Relaxed structures: SrPdSn3

One point defect at a time was put into SrPdSn3: Pd vacancy; Sn-on-Pd antisite; Sn vacancy (9-fold site). The perfect cell has 25 atoms. Its lattice was held, and the atoms relaxed.

A neutral Pd vacancy in SrPdSn3 (I4mm), 25-atom cell, relaxed in r2SCAN:
{"group": "I4", "cell": {"a": 10.807, "c": 11.279}, "sites": [["Pd", "8c", 0.1015, 0.7014, 0.0571], ["Sn", "2a", 0, 0, 0.77], ["Sn", "4b", 0, 0.5, 0.4551], ["Sn", "8c", 0.0959, 0.1915, 0.4632], ["Sn", "8c", 0.0979, 0.7035, 0.2909], ["Sn", "8c", 0.0983, 0.1977, 0.9488], ["Sr", "2a", 0, 0, 0.1962], ["Sr", "8c", 0.1028, 0.695, 0.705]]}

A neutral Pd vacancy in SrPdSn3 (I4mm), 25-atom cell, relaxed in PBEsol:
{"group": "I4", "cell": {"a": 10.727, "c": 11.18}, "sites": [["Pd", "8c", 0.1003, 0.7028, 0.0571], ["Sn", "2a", 0, 0, 0.7544], ["Sn", "4b", 0, 0.5, 0.4557], ["Sn", "8c", 0.0959, 0.1906, 0.4679], ["Sn", "8c", 0.0977, 0.1955, 0.9456], ["Sn", "8c", 0.0979, 0.7051, 0.2914], ["Sr", "2a", 0, 0, 0.1971], ["Sr", "8c", 0.1035, 0.6925, 0.7064]]}

A neutral Sn-on-Pd antisite in SrPdSn3 (I4mm), 25-atom cell, relaxed in r2SCAN:
{"group": "I4", "cell": {"a": 10.807, "c": 11.279}, "sites": [["Pd", "8c", 0.0949, 0.7027, 0.0609], ["Sn", "2a", 0, 0, 0.559], ["Sn", "2a", 0, 0, 0.8065], ["Sn", "4b", 0, 0.5, 0.4545], ["Sn", "8c", 0.1008, 0.7016, 0.2916], ["Sn", "8c", 0.1027, 0.2027, 0.9553], ["Sn", "8c", 0.1065, 0.2165, 0.4452], ["Sr", "2a", 0, 0, 0.1969], ["Sr", "8c", 0.0946, 0.6954, 0.7029]]}

A neutral Sn-on-Pd antisite in SrPdSn3 (I4mm), 25-atom cell, relaxed in PBEsol:
{"group": "I4", "cell": {"a": 10.727, "c": 11.18}, "sites": [["Pd", "8c", 0.0951, 0.702, 0.0606], ["Sn", "2a", 0, 0, 0.56], ["Sn", "2a", 0, 0, 0.8079], ["Sn", "4b", 0, 0.5, 0.4544], ["Sn", "8c", 0.1011, 0.7004, 0.2909], ["Sn", "8c", 0.1029, 0.2026, 0.9562], ["Sn", "8c", 0.106, 0.2156, 0.4444], ["Sr", "2a", 0, 0, 0.1977], ["Sr", "8c", 0.095, 0.6965, 0.703]]}

A neutral Sn vacancy (9-fold site) in SrPdSn3 (I4mm), 25-atom cell, relaxed in r2SCAN:
{"group": "I4", "cell": {"a": 10.807, "c": 11.279}, "sites": [["Pd", "2a", 0, 0, 0.9471], ["Pd", "8c", 0.0948, 0.7039, 0.4604], ["Sn", "4b", 0, 0.5, 0.3582], ["Sn", "8c", 0.0965, 0.1893, 0.343], ["Sn", "8c", 0.0995, 0.7, 0.6933], ["Sn", "8c", 0.1051, 0.2023, 0.8606], ["Sr", "2a", 0, 0, 0.6012], ["Sr", "8c", 0.1035, 0.6989, 0.1031]]}

A neutral Sn vacancy (9-fold site) in SrPdSn3 (I4mm), 25-atom cell, relaxed in PBEsol:
{"group": "I4", "cell": {"a": 10.727, "c": 11.18}, "sites": [["Pd", "2a", 0, 0, 0.9551], ["Pd", "8c", 0.0947, 0.7046, 0.4596], ["Sn", "4b", 0, 0.5, 0.358], ["Sn", "8c", 0.0963, 0.1888, 0.3414], ["Sn", "8c", 0.0991, 0.7009, 0.6925], ["Sn", "8c", 0.1043, 0.2011, 0.862], ["Sr", "2a", 0, 0, 0.6001], ["Sr", "8c", 0.1036, 0.6987, 0.1032]]}
